Os2Ir (C2/m)

This crystal was built from Fe2Ir (C2/m) by replacing Fe by Os.

Quantum ESPRESSO relaxed the cell in PBEsol, with GBRV 1.5 ultrasoft PBEsol pseudopotentials, cutoffs of 45 Ry for the orbitals and 360 Ry for the density, and Gaussian smearing of 0.1 eV. A copy was also relaxed with the machine-learned potential PET-OMat-S.

Computing times, on virtual CPUs of a shared Intel Xeon server
Method | k-points | One run
PBEsol (Quantum ESPRESSO) | 14×14×6 | 3.2 min on 16 CPUs
v2-sregTM (VASP) | 14×14×6 | not given
r2SCAN (VASP) | 14×14×6 | not given
PET-OMat-S | n/a | under 1 s on 1 CPU
One run is the wall time to compute the 6-atom cell from scratch, at fixed geometry with those k-points, plus any analysis of its bands, orbitals and charges, which differs between methods.

The cell's proportions changed by 26% as it relaxed. The density of states is a broadened average over interpolated bands, and can be 20% or more from the value at the Fermi level itself.

data_Os2Ir
_symmetry_space_group_name_H-M 'C2/m'
_symmetry_Int_Tables_number 12
_cell_length_a 8.959
_cell_length_b 2.699
_cell_length_c 7.653
_cell_angle_alpha 90
_cell_angle_beta 115.23
_cell_angle_gamma 90
loop_
_atom_site_label
_atom_site_fract_x
_atom_site_fract_y
_atom_site_fract_z
Os1 0.0018 0 0.7534
Os2 0.6642 0 0.0803
Ir1 0.3335 0 0.4142

Property | Method and value
Formation energy (eV/atom) | PBEsol gives 0.058, PET-OMat-S gives 0.062
Volume per atom (Å³) | PBEsol gives 13.95, PET-OMat-S gives 14.44
Bulk modulus (GPa) | PET-OMat-S gives 362
Density of states at E_F (states/eV per atom) | PBEsol gives 0.78

It has no band gap in PBEsol, and the states at the Fermi level are mainly Os d and Ir d.

At 0 K, PET-OMat-S finds no imaginary vibration in a supercell of 48 atoms. In PBEsol it is unstable against its elements.